Relaxed structures: ScVO4

Hydrostatic pressure was applied to ScVO4. The atoms and the lattice relaxed at each pressure.

ScVO4 (P2/c), at 3 GPa, relaxed in r2SCAN:
{"group": "P2/c", "cell": {"a": 4.735, "b": 5.183, "c": 4.936, "beta": 97.27}, "sites": [["O", "4g", 0.2504, 0.0926, 0.1001], ["O", "4g", 0.2638, 0.4242, 0.4949], ["Sc", "2e", 0, 0.2475, 0.75], ["V", "2f", 0.5, 0.3023, 0.25]]}

ScVO4 (P2/c), at 3 GPa, relaxed in PBEsol:
{"group": "P2/c", "cell": {"a": 4.732, "b": 5.128, "c": 4.921, "beta": 97.91}, "sites": [["O", "4g", 0.2478, 0.0891, 0.1043], ["O", "4g", 0.2631, 0.4271, 0.4944], ["Sc", "2e", 0, 0.2479, 0.75], ["V", "2f", 0.5, 0.3038, 0.25]]}

ScVO4 (P2/c), at 6 GPa, relaxed in r2SCAN:
{"group": "P2/c", "cell": {"a": 4.72, "b": 5.13, "c": 4.923, "beta": 97.54}, "sites": [["O", "4g", 0.2497, 0.0892, 0.1017], ["O", "4g", 0.2628, 0.4261, 0.4931], ["Sc", "2e", 0, 0.2474, 0.75], ["V", "2f", 0.5, 0.3022, 0.25]]}

ScVO4 (P2/c), at 6 GPa, relaxed in PBEsol:
{"group": "P2/c", "cell": {"a": 4.717, "b": 5.079, "c": 4.907, "beta": 98.14}, "sites": [["O", "4g", 0.2473, 0.0858, 0.1058], ["O", "4g", 0.2622, 0.4288, 0.4926], ["Sc", "2e", 0, 0.2478, 0.75], ["V", "2f", 0.5, 0.3037, 0.25]]}

ScVO4 (P2/c), at 12 GPa, relaxed in r2SCAN:
{"group": "P2/c", "cell": {"a": 4.692, "b": 5.051, "c": 4.894, "beta": 97.88}, "sites": [["O", "4g", 0.2489, 0.0841, 0.1033], ["O", "4g", 0.2613, 0.4288, 0.4904], ["Sc", "2e", 0, 0.2474, 0.75], ["V", "2f", 0.5, 0.3018, 0.25]]}

ScVO4 (P2/c), at 12 GPa, relaxed in PBEsol:
{"group": "P2/c", "cell": {"a": 4.689, "b": 5.005, "c": 4.877, "beta": 98.47}, "sites": [["O", "4g", 0.2467, 0.081, 0.1072], ["O", "4g", 0.2608, 0.431, 0.4903], ["Sc", "2e", 0, 0.2478, 0.75], ["V", "2f", 0.5, 0.3035, 0.25]]}
